MgCd3SSeTe2 (Pmm2)

MgCd3SSeTe2 was derived from Cd4SSeTe2 (Pmm2; itself made from Cd2SeTe by substitution) by replacing 25% of the Cd by Mg in an ordered pattern.

We optimised the atoms and lattice with plane-wave PBEsol in VASP, keeping the symmetry. We then ran the hybrid HSE03 (VASP) on the result. For comparison we relaxed it with the machine-learned potential PET-MAD-S 1.6+D3(BJ).

Computing times, on virtual CPUs of a shared server
Method | k-points | One run
PBEsol (VASP) | 6×3×4 | 2.8 min on 1 CPU
LAK (VASP) | 6×3×4 | 5.5 min on 1 CPU
HSE03 (VASP) | 3×2×2 | 4.9 min on 2 CPUs
PET-MAD-S 1.6+D3(BJ) | n/a | under 1 s on 1 CPU
One run is the wall time to compute the 8-atom cell from scratch, at fixed geometry with those k-points, plus any analysis of its bands, orbitals and charges, which differs between methods.

Spin-orbit coupling is left out of the properties listed below, though the crystal holds Te. The formation energy's elemental references include the S8 molecule.

The crystal is orthorhombic (Pmm2). Its primitive cell in extended XYZ format, in Å:
8
Lattice="4.3974 0 0 0 8.7809 0 0 0 6.1474" pbc="T T T"
S 2.199 0 0.067
Se 2.199 4.39 0.007
Mg 0 0 1.238
Cd 2.199 6.657 4.756
Cd 0 4.39 1.504
Cd 2.199 2.124 4.756
Te 0 6.688 3.057
Te 0 2.093 3.057

Mg has 2 S at 2.49 and 2 Te at 2.77 Å.

Band gap (eV): PBEsol gives 0.74, HSE03 gives 1.50
Formation energy (eV/atom): PBEsol gives −0.610, PET-MAD-S 1.6+D3(BJ) gives −0.817
Volume per atom (Å³): PBEsol gives 29.67, PET-MAD-S 1.6+D3(BJ) gives 29.80
Bulk modulus (GPa): PBEsol gives 46, PET-MAD-S 1.6+D3(BJ) gives 46
Harmonic-mean electron mass (m_e): PBEsol gives 0.097
Harmonic-mean hole mass (m_e): PBEsol gives 0.52

In PBEsol the gap is nearly direct; the valence edge is mainly Te p and Se p.

At 0 K, PBEsol finds no imaginary vibration at the zone centre. Its PBEsol energy of mixing from Cd4SSeTe2 and Mg4SSeTe2 in the Pmm2 structure is −8 meV/atom.